Relaxed structures: Sc5Zn4Al

In Sc5Zn4Al, every Sc atom was replaced by Zr or Hf. Each began in the structure of Sc5Zn4Al, and the atoms and the lattice relaxed within its symmetry.

Sc5Zn4Al (P4/mmm), relaxed in PBEsol (our DFT code):
{"group": "P4/mmm", "cell": {"a": 3.304, "c": 16.629}, "sites": [["Al", "1d", 0.5, 0.5, 0.5], ["Sc", "1a", 0, 0, 0], ["Sc", "2g", 0, 0, 0.1981], ["Sc", "2g", 0, 0, 0.3949], ["Zn", "2h", 0.5, 0.5, 0.0996], ["Zn", "2h", 0.5, 0.5, 0.2968]]}

Sc5Zn4Al (P4/mmm), relaxed in LDA (VASP):
{"group": "P4/mmm", "cell": {"a": 3.263, "c": 16.448}, "sites": [["Al", "1d", 0.5, 0.5, 0.5], ["Sc", "1a", 0, 0, 0], ["Sc", "2g", 0, 0, 0.1977], ["Sc", "2g", 0, 0, 0.3943], ["Zn", "2h", 0.5, 0.5, 0.0992], ["Zn", "2h", 0.5, 0.5, 0.2965]]}

Sc5Zn4Al (P4/mmm), relaxed in WC (GPAW):
{"group": "P4/mmm", "cell": {"a": 3.302, "c": 16.652}, "sites": [["Al", "1d", 0.5, 0.5, 0.5], ["Sc", "1a", 0, 0, 0], ["Sc", "2g", 0, 0, 0.198], ["Sc", "2g", 0, 0, 0.3948], ["Zn", "2h", 0.5, 0.5, 0.0994], ["Zn", "2h", 0.5, 0.5, 0.2968]]}

Sc5Zn4Al (P4/mmm), relaxed in OFR2 (VASP):
{"group": "P4/mmm", "cell": {"a": 3.312, "c": 16.678}, "sites": [["Al", "1d", 0.5, 0.5, 0.5], ["Sc", "1a", 0, 0, 0], ["Sc", "2g", 0, 0, 0.1983], ["Sc", "2g", 0, 0, 0.3951], ["Zn", "2h", 0.5, 0.5, 0.0997], ["Zn", "2h", 0.5, 0.5, 0.2972]]}

Sc5Zn4Al (P4/mmm), relaxed in r2SCAN+SOC (our DFT code):
{"group": "P4/mmm", "cell": {"a": 3.333, "c": 16.767}, "sites": [["Al", "1d", 0.5, 0.5, 0.5], ["Sc", "1a", 0, 0, 0], ["Sc", "2g", 0, 0, 0.1984], ["Sc", "2g", 0, 0, 0.3952], ["Zn", "2h", 0.5, 0.5, 0.0999], ["Zn", "2h", 0.5, 0.5, 0.2971]]}

Sc5Zn4Al (P4/mmm), relaxed in HSE06 (our DFT code):
{"group": "P4/mmm", "cell": {"a": 3.355, "c": 16.825}, "sites": [["Al", "1d", 0.5, 0.5, 0.5], ["Sc", "1a", 0, 0, 0], ["Sc", "2g", 0, 0, 0.1994], ["Sc", "2g", 0, 0, 0.3967], ["Zn", "2h", 0.5, 0.5, 0.1006], ["Zn", "2h", 0.5, 0.5, 0.2982]]}

Sc5Zn4Al (P4/mmm), relaxed in HSE12s (our DFT code):
{"group": "P4/mmm", "cell": {"a": 3.366, "c": 16.865}, "sites": [["Al", "1d", 0.5, 0.5, 0.5], ["Sc", "1a", 0, 0, 0], ["Sc", "2g", 0, 0, 0.1997], ["Sc", "2g", 0, 0, 0.3972], ["Zn", "2h", 0.5, 0.5, 0.1006], ["Zn", "2h", 0.5, 0.5, 0.2986]]}

Zr5Zn4Al (P4/mmm), relaxed in PBEsol (our DFT code):
{"group": "P4/mmm", "cell": {"a": 3.069, "c": 19.077}, "sites": [["Al", "1d", 0.5, 0.5, 0.5], ["Zn", "2h", 0.5, 0.5, 0.0987], ["Zn", "2h", 0.5, 0.5, 0.2958], ["Zr", "1a", 0, 0, 0], ["Zr", "2g", 0, 0, 0.198], ["Zr", "2g", 0, 0, 0.3959]]}

Zr5Zn4Al (P4/mmm), relaxed in WC (GPAW) (doubtful: it relaxed to a cell whose proportions differ from the given one's by over 8%):
{"group": "P4/mmm", "cell": {"a": 3.065, "c": 19.135}, "sites": [["Al", "1d", 0.5, 0.5, 0.5], ["Zn", "2h", 0.5, 0.5, 0.0986], ["Zn", "2h", 0.5, 0.5, 0.2958], ["Zr", "1a", 0, 0, 0], ["Zr", "2g", 0, 0, 0.1977], ["Zr", "2g", 0, 0, 0.3958]]}

Zr5Zn4Al (P4/mmm), relaxed in OFR2 (VASP):
{"group": "P4/mmm", "cell": {"a": 3.096, "c": 18.888}, "sites": [["Al", "1d", 0.5, 0.5, 0.5], ["Zn", "2h", 0.5, 0.5, 0.0987], ["Zn", "2h", 0.5, 0.5, 0.2957], ["Zr", "1a", 0, 0, 0], ["Zr", "2g", 0, 0, 0.1978], ["Zr", "2g", 0, 0, 0.3959]]}

Zr5Zn4Al (P4/mmm), relaxed in r2SCAN+SOC (our DFT code):
{"group": "P4/mmm", "cell": {"a": 3.179, "c": 18.332}, "sites": [["Al", "1d", 0.5, 0.5, 0.5], ["Zn", "2h", 0.5, 0.5, 0.098], ["Zn", "2h", 0.5, 0.5, 0.2942], ["Zr", "1a", 0, 0, 0], ["Zr", "2g", 0, 0, 0.1965], ["Zr", "2g", 0, 0, 0.395]]}

Zr5Zn4Al (P4/mmm), relaxed in HSE06 (our DFT code) (doubtful: it relaxed to a cell whose proportions differ from the given one's by over 8%):
{"group": "P4/mmm", "cell": {"a": 3.295, "c": 17.177}, "sites": [["Al", "1d", 0.5, 0.5, 0.5], ["Zn", "2h", 0.5, 0.5, 0.0984], ["Zn", "2h", 0.5, 0.5, 0.2936], ["Zr", "1a", 0, 0, 0], ["Zr", "2g", 0, 0, 0.1971], ["Zr", "2g", 0, 0, 0.3954]]}

Zr5Zn4Al (P4/mmm), relaxed in HSE12s (our DFT code) (doubtful: it relaxed to a cell whose proportions differ from the given one's by over 8%):
{"group": "P4/mmm", "cell": {"a": 3.302, "c": 17.182}, "sites": [["Al", "1d", 0.5, 0.5, 0.5], ["Zn", "2h", 0.5, 0.5, 0.0985], ["Zn", "2h", 0.5, 0.5, 0.2941], ["Zr", "1a", 0, 0, 0], ["Zr", "2g", 0, 0, 0.1973], ["Zr", "2g", 0, 0, 0.3958]]}

Hf5Zn4Al (P4/mmm), relaxed in PBEsol (our DFT code) (doubtful: two programs disagree under PBEsol):
{"group": "P4/mmm", "cell": {"a": 3.183, "c": 17.26}, "sites": [["Al", "1d", 0.5, 0.5, 0.5], ["Hf", "1a", 0, 0, 0], ["Hf", "2g", 0, 0, 0.1952], ["Hf", "2g", 0, 0, 0.3936], ["Zn", "2h", 0.5, 0.5, 0.0972], ["Zn", "2h", 0.5, 0.5, 0.2925]]}

Hf5Zn4Al (P4/mmm), relaxed in WC (GPAW):
{"group": "P4/mmm", "cell": {"a": 3.195, "c": 17.222}, "sites": [["Al", "1d", 0.5, 0.5, 0.5], ["Hf", "1a", 0, 0, 0], ["Hf", "2g", 0, 0, 0.1953], ["Hf", "2g", 0, 0, 0.3935], ["Zn", "2h", 0.5, 0.5, 0.0973], ["Zn", "2h", 0.5, 0.5, 0.2925]]}

Hf5Zn4Al (P4/mmm), relaxed in OFR2 (VASP):
{"group": "P4/mmm", "cell": {"a": 3.203, "c": 17.019}, "sites": [["Al", "1d", 0.5, 0.5, 0.5], ["Hf", "1a", 0, 0, 0], ["Hf", "2g", 0, 0, 0.196], ["Hf", "2g", 0, 0, 0.394], ["Zn", "2h", 0.5, 0.5, 0.0978], ["Zn", "2h", 0.5, 0.5, 0.2931]]}

Hf5Zn4Al (P4/mmm), relaxed in r2SCAN+SOC (our DFT code):
{"group": "P4/mmm", "cell": {"a": 3.238, "c": 16.971}, "sites": [["Al", "1d", 0.5, 0.5, 0.5], ["Hf", "1a", 0, 0, 0], ["Hf", "2g", 0, 0, 0.1961], ["Hf", "2g", 0, 0, 0.3942], ["Zn", "2h", 0.5, 0.5, 0.0978], ["Zn", "2h", 0.5, 0.5, 0.2929]]}

Hf5Zn4Al (P4/mmm), relaxed in HSE06 (our DFT code):
{"group": "P4/mmm", "cell": {"a": 3.268, "c": 16.995}, "sites": [["Al", "1d", 0.5, 0.5, 0.5], ["Hf", "1a", 0, 0, 0], ["Hf", "2g", 0, 0, 0.1968], ["Hf", "2g", 0, 0, 0.3953], ["Zn", "2h", 0.5, 0.5, 0.0981], ["Zn", "2h", 0.5, 0.5, 0.2935]]}

Hf5Zn4Al (P4/mmm), relaxed in HSE12s (our DFT code):
{"group": "P4/mmm", "cell": {"a": 3.279, "c": 17.004}, "sites": [["Al", "1d", 0.5, 0.5, 0.5], ["Hf", "1a", 0, 0, 0], ["Hf", "2g", 0, 0, 0.1972], ["Hf", "2g", 0, 0, 0.3959], ["Zn", "2h", 0.5, 0.5, 0.0983], ["Zn", "2h", 0.5, 0.5, 0.2942]]}
